Magnetic moments of Er3V9Pd2 (Immm)

The starting structure is that of Dy3Pd2Ga9 (Immm), with Dy replaced by Er, and Ga replaced by V.

VASP relaxed the atoms and the lattice in PBE, with PBE PAW potentials (V_pv, Pd, Er_3), a 520 eV cutoff, Gaussian smearing of 0.1 eV and 6×3×2 k-points along the computed cell's own vectors. The spins are collinear and spin–orbit coupling is left out, so no moment has an orbital part. An atom's moment is the part within a sphere round it, so the atoms' moments needn't add up to the cell's. In a test, such moments on V to Ni lay typically 0.2 to 0.4 μB from measured ordered moments. In a test, a search of spin orders like the one below ended with antiparallel spins for three in four known antiferromagnets, and with parallel ones for seven in eight ferromagnets.

Computing times, on virtual CPUs of a shared Intel Xeon server
Method | k-points | Work | Runs | Total CPU time
PBE (VASP) | 6×3×2 | 1 cell of 28 atoms, relaxed | 15 | 64 h
A total includes any relaxation, mostly from another method's geometry, and further runs for band edges, spin states, other properties or references, whose cells and meshes can differ.

The 4f electrons of Er are frozen in the core, as in Er³⁺, so no computed moment includes theirs. By Hund's rules the free ion has 9 μB, from spin and orbit together, and a crystal's field can lower that. The PBE formation energy is against the pure elements, each relaxed by the same method, and has no fitted corrections. In a test on known compounds, such values lay typically 0.05 eV per atom from measured enthalpies, and over 0.18 in one case of ten.

Property | Method and value
Net spin moment of the 28-atom cell, without the 4f electrons of Er | PBE gives 0.00 μB
Formation energy | PBE gives 0.193 eV/atom
Volume | PBE gives 17.55 Å³ per atom

In PBE the state given has antiparallel spins that cancel, and no gap or one of under 0.1 eV. Its spins started with sizes of 2.5 μB on some of the V. The cell was doubled to hold this order. The crystal was first relaxed from a start with parallel spins, and two other patterns of signs were then tried at that geometry. The lower lay 14 meV per atom of V below the first state, so it was relaxed in its turn and is the one given. The first had antiparallel spins that don't cancel, with a net moment of 8.21 μB for this cell. An order that wasn't tried may lie lower. The relaxation kept the symmetry of the atoms and their starting spins. Any distortions of under 0.02 Å were then averaged out.

As the formation energy is positive, the crystal is unstable against its elements in this method.

The crystal is orthorhombic (Immm). Its 28-atom cell in fractional coordinates:
a, b, c = 4.437, 8.974, 12.34 Å; α, β, γ = 90°, 90°, 90°
V 0 0.2867 0.6597
V 0 0.7133 0.3403
V 0 0.7133 0.6597
V 0 0.2867 0.3403
V 0.5 0.8569 0.3592
V 0.5 0.1431 0.6408
V 0.5 0.1431 0.3592
V 0.5 0.8569 0.6408
V 0.5 0 0
V 0.5 0.7867 0.1597
V 0.5 0.2133 0.8403
V 0.5 0.2133 0.1597
V 0.5 0.7867 0.8403
V 0 0.3569 0.8592
V 0 0.6431 0.1408
V 0 0.6431 0.8592
V 0 0.3569 0.1408
V 0 0.5 0.5
Pd 0.5 0.663 0.5
Pd 0.5 0.337 0.5
Pd 0 0.163 0
Pd 0 0.837 0
Er 0 0 0.5
Er 0 0 0.7874
Er 0 0 0.2126
Er 0.5 0.5 0
Er 0.5 0.5 0.2874
Er 0.5 0.5 0.7126

Spin moments in μB, without the 4f electrons of Er, in the same order of atoms:
PBE: 1.39 1.39 1.39 1.39 −0.65 −0.65 −0.65 −0.65 1.35 −1.39 −1.39 −1.39 −1.39 0.65 0.65 0.65 0.65 −1.35 0.02 0.02 −0.02 −0.02 0.01 −0.02 −0.02 −0.01 0.02 0.02